Relaxed structures: ZrTiPd

In ZrTiPd, every Pd atom was replaced by Ni, Rh or Pt. Each began in the structure of ZrTiPd, and the atoms and the lattice relaxed within its symmetry.

ZrTiPd (P4/nmm), relaxed in BLYP (VASP):
{"group": "P4/nmm", "origin": 2, "cell": {"a": 3.238, "c": 10.853}, "sites": [["Pd", "2c", 0.25, 0.25, 0.279], ["Ti", "2c", 0.25, 0.25, 0.5785], ["Zr", "2c", 0.25, 0.25, 0.8994]]}

ZrTiPd (P4/nmm), relaxed in HSE03 (our DFT code):
{"group": "P4/nmm", "origin": 2, "cell": {"a": 3.188, "c": 10.59}, "sites": [["Pd", "2c", 0.25, 0.25, 0.2764], ["Ti", "2c", 0.25, 0.25, 0.5788], ["Zr", "2c", 0.25, 0.25, 0.8987]]}

ZrTiNi (P4/nmm), relaxed in PBEsol (our DFT code):
{"group": "P4/nmm", "origin": 2, "cell": {"a": 3.056, "c": 10.28}, "sites": [["Ni", "2c", 0.25, 0.25, 0.2851], ["Ti", "2c", 0.25, 0.25, 0.5847], ["Zr", "2c", 0.25, 0.25, 0.8897]]}

ZrTiNi (P4/nmm), relaxed in BLYP (VASP):
{"group": "P4/nmm", "origin": 2, "cell": {"a": 3.135, "c": 10.551}, "sites": [["Ni", "2c", 0.25, 0.25, 0.2858], ["Ti", "2c", 0.25, 0.25, 0.5844], ["Zr", "2c", 0.25, 0.25, 0.8912]]}

ZrTiNi (P4/nmm), relaxed in r2SCAN-L (VASP):
{"group": "P4/nmm", "origin": 2, "cell": {"a": 3.094, "c": 10.377}, "sites": [["Ni", "2c", 0.25, 0.25, 0.2834], ["Ti", "2c", 0.25, 0.25, 0.5845], ["Zr", "2c", 0.25, 0.25, 0.8901]]}

ZrTiNi (P4/nmm), relaxed in HSE03 (our DFT code):
{"group": "P4/nmm", "origin": 2, "cell": {"a": 3.088, "c": 10.326}, "sites": [["Ni", "2c", 0.25, 0.25, 0.281], ["Ti", "2c", 0.25, 0.25, 0.5843], ["Zr", "2c", 0.25, 0.25, 0.891]]}

ZrTiNi (P4/nmm), relaxed in HSE06 (our DFT code):
{"group": "P4/nmm", "origin": 2, "cell": {"a": 3.086, "c": 10.321}, "sites": [["Ni", "2c", 0.25, 0.25, 0.2802], ["Ti", "2c", 0.25, 0.25, 0.584], ["Zr", "2c", 0.25, 0.25, 0.891]]}

ZrTiRh (P4/nmm), relaxed in PBEsol (our DFT code):
{"group": "P4/nmm", "origin": 2, "cell": {"a": 3.136, "c": 10.249}, "sites": [["Rh", "2c", 0.25, 0.25, 0.2752], ["Ti", "2c", 0.25, 0.25, 0.5814], ["Zr", "2c", 0.25, 0.25, 0.8962]]}

ZrTiRh (P4/nmm), relaxed in BLYP (VASP):
{"group": "P4/nmm", "origin": 2, "cell": {"a": 3.218, "c": 10.522}, "sites": [["Rh", "2c", 0.25, 0.25, 0.2756], ["Ti", "2c", 0.25, 0.25, 0.5815], ["Zr", "2c", 0.25, 0.25, 0.8965]]}

ZrTiRh (P4/nmm), relaxed in r2SCAN-L (VASP):
{"group": "P4/nmm", "origin": 2, "cell": {"a": 3.165, "c": 10.432}, "sites": [["Rh", "2c", 0.25, 0.25, 0.2754], ["Ti", "2c", 0.25, 0.25, 0.5815], ["Zr", "2c", 0.25, 0.25, 0.8964]]}

ZrTiRh (P4/nmm), relaxed in HSE03 (our DFT code):
{"group": "P4/nmm", "origin": 2, "cell": {"a": 3.133, "c": 10.457}, "sites": [["Rh", "2c", 0.25, 0.25, 0.2743], ["Ti", "2c", 0.25, 0.25, 0.5815], ["Zr", "2c", 0.25, 0.25, 0.8967]]}

ZrTiRh (P4/nmm), relaxed in HSE06 (our DFT code):
{"group": "P4/nmm", "origin": 2, "cell": {"a": 3.13, "c": 10.457}, "sites": [["Rh", "2c", 0.25, 0.25, 0.274], ["Ti", "2c", 0.25, 0.25, 0.5814], ["Zr", "2c", 0.25, 0.25, 0.8969]]}

ZrTiPt (P4/nmm), relaxed in PBEsol (our DFT code):
{"group": "P4/nmm", "origin": 2, "cell": {"a": 3.221, "c": 10.12}, "sites": [["Pt", "2c", 0.25, 0.25, 0.2766], ["Ti", "2c", 0.25, 0.25, 0.5798], ["Zr", "2c", 0.25, 0.25, 0.8965]]}

ZrTiPt (P4/nmm), relaxed in BLYP (VASP):
{"group": "P4/nmm", "origin": 2, "cell": {"a": 3.305, "c": 10.418}, "sites": [["Pt", "2c", 0.25, 0.25, 0.2768], ["Ti", "2c", 0.25, 0.25, 0.5794], ["Zr", "2c", 0.25, 0.25, 0.8971]]}

ZrTiPt (P4/nmm), relaxed in r2SCAN-L (VASP):
{"group": "P4/nmm", "origin": 2, "cell": {"a": 3.245, "c": 10.33}, "sites": [["Pt", "2c", 0.25, 0.25, 0.2773], ["Ti", "2c", 0.25, 0.25, 0.5795], ["Zr", "2c", 0.25, 0.25, 0.8966]]}

ZrTiPt (P4/nmm), relaxed in HSE03 (our DFT code):
{"group": "P4/nmm", "origin": 2, "cell": {"a": 3.217, "c": 10.374}, "sites": [["Pt", "2c", 0.25, 0.25, 0.2774], ["Ti", "2c", 0.25, 0.25, 0.5795], ["Zr", "2c", 0.25, 0.25, 0.8963]]}

ZrTiPt (P4/nmm), relaxed in HSE06 (our DFT code):
{"group": "P4/nmm", "origin": 2, "cell": {"a": 3.211, "c": 10.393}, "sites": [["Pt", "2c", 0.25, 0.25, 0.2774], ["Ti", "2c", 0.25, 0.25, 0.5794], ["Zr", "2c", 0.25, 0.25, 0.8964]]}

ZrTiNi (P4/nmm), held on the lattice of ZrTiPd, relaxed in r2SCAN (our DFT code):
{"group": "P4/nmm", "origin": 2, "cell": {"a": 3.194, "c": 10.573}, "sites": [["Ni", "2c", 0.25, 0.25, 0.2859], ["Ti", "2c", 0.25, 0.25, 0.5848], ["Zr", "2c", 0.25, 0.25, 0.8894]]}

ZrTiNi (P4/nmm), held on the lattice of ZrTiPd, relaxed in PBEsol (our DFT code):
{"group": "P4/nmm", "origin": 2, "cell": {"a": 3.177, "c": 10.395}, "sites": [["Ni", "2c", 0.25, 0.25, 0.2849], ["Ti", "2c", 0.25, 0.25, 0.585], ["Zr", "2c", 0.25, 0.25, 0.8898]]}

ZrTiNi (P4/nmm), held on the lattice of ZrTiPd, relaxed in BLYP (VASP):
{"group": "P4/nmm", "origin": 2, "cell": {"a": 3.236, "c": 10.868}, "sites": [["Ni", "2c", 0.25, 0.25, 0.297], ["Ti", "2c", 0.25, 0.25, 0.5856], ["Zr", "2c", 0.25, 0.25, 0.8937]]}

ZrTiNi (P4/nmm), held on the lattice of ZrTiPd, relaxed in r2SCAN-L (VASP):
{"group": "P4/nmm", "origin": 2, "cell": {"a": 3.198, "c": 10.644}, "sites": [["Ni", "2c", 0.25, 0.25, 0.2859], ["Ti", "2c", 0.25, 0.25, 0.5846], ["Zr", "2c", 0.25, 0.25, 0.8901]]}

ZrTiNi (P4/nmm), held on the lattice of ZrTiPd, relaxed in HSE03 (our DFT code):
{"group": "P4/nmm", "origin": 2, "cell": {"a": 3.188, "c": 10.59}, "sites": [["Ni", "2c", 0.25, 0.25, 0.2819], ["Ti", "2c", 0.25, 0.25, 0.5842], ["Zr", "2c", 0.25, 0.25, 0.8912]]}

ZrTiNi (P4/nmm), held on the lattice of ZrTiPd, relaxed in HSE06 (our DFT code):
{"group": "P4/nmm", "origin": 2, "cell": {"a": 3.185, "c": 10.591}, "sites": [["Ni", "2c", 0.25, 0.25, 0.2811], ["Ti", "2c", 0.25, 0.25, 0.5839], ["Zr", "2c", 0.25, 0.25, 0.8913]]}
